Relaxed structures: Ga2AlAsSb2

Films of Ga2AlAsSb2 with (100) faces were cut to different thicknesses. Each has the bulk's composition, and bare surfaces. Indices refer to the conventional cell of the ordered crystal (Imm2). On the tetragonal axes of the simpler crystal in which Al and Ga aren't told apart, (100) is of the type {100}. The in-plane lattice was held at the bulk's, and all atoms relaxed.

The (100) surface of Ga2AlAsSb2 (Imm2), 4.3 Å film, relaxed in PBE (VASP):
12
Lattice="18.1077 0 0 0 4.3001 0 0 0 15.1448" pbc="T T F"
Sb 4.26 0 5.707
Sb 16.208 0 6.404
As 10.506 0 6.61
Al 3.21 2.15 6.875
Ga 9.434 2.15 7.4
Ga 6.179 0 7.519
Ga 15.232 2.15 7.626
Ga 0.38 0 7.745
Al 12.264 0 8.27
As 1.452 2.15 8.535
Sb 7.154 2.15 8.741
Sb 13.314 2.15 9.438

The (100) surface of Ga2AlAsSb2 (Imm2), 6.4 Å film, relaxed in PBE (VASP):
18
Lattice="18.1077 0 0 0 4.3001 0 0 0 17.2897" pbc="T T F"
Sb 4.439 0 6.176
Sb 16.761 0 6.18
As 10.605 0 6.384
Ga 9.392 2.15 6.943
Ga 15.378 2.15 6.889
Al 3.1 2.15 6.97
Ga 5.64 0 8.645
Al 11.697 0 8.645
Ga 17.943 0 8.645
As 1.281 2.15 8.645
Sb 7.296 2.15 8.645
Sb 13.343 2.15 8.645
Al 3.1 2.15 10.32
Ga 9.392 2.15 10.347
Ga 15.378 2.15 10.401
As 10.605 0 10.906
Sb 4.439 0 11.113
Sb 16.761 0 11.11

The (100) surface of Ga2AlAsSb2 (Imm2), 8.6 Å film, relaxed in PBE (VASP):
24
Lattice="18.1077 0 0 0 4.3001 0 0 0 19.4345" pbc="T T F"
Sb 4.274 0 6.161
As 10.662 0 6.264
Sb 16.857 0 6.259
Ga 9.494 2.15 6.896
Ga 15.508 2.15 7.031
Al 3.092 2.15 7.193
Ga 5.787 0 8.403
Al 11.827 0 8.461
Sb 7.391 2.15 8.533
Ga 18.044 0 8.697
Sb 13.43 2.15 8.686
As 1.335 2.15 8.906
As 10.389 0 10.528
Sb 4.376 0 10.749
Ga 8.99 2.15 10.737
Sb 16.444 0 10.902
Al 2.773 2.15 10.973
Ga 14.841 2.15 11.032
Al 12.146 0 12.241
Ga 6.454 0 12.403
Ga 0.44 0 12.539
As 1.608 2.15 13.17
Sb 7.804 2.15 13.176
Sb 13.328 2.15 13.273
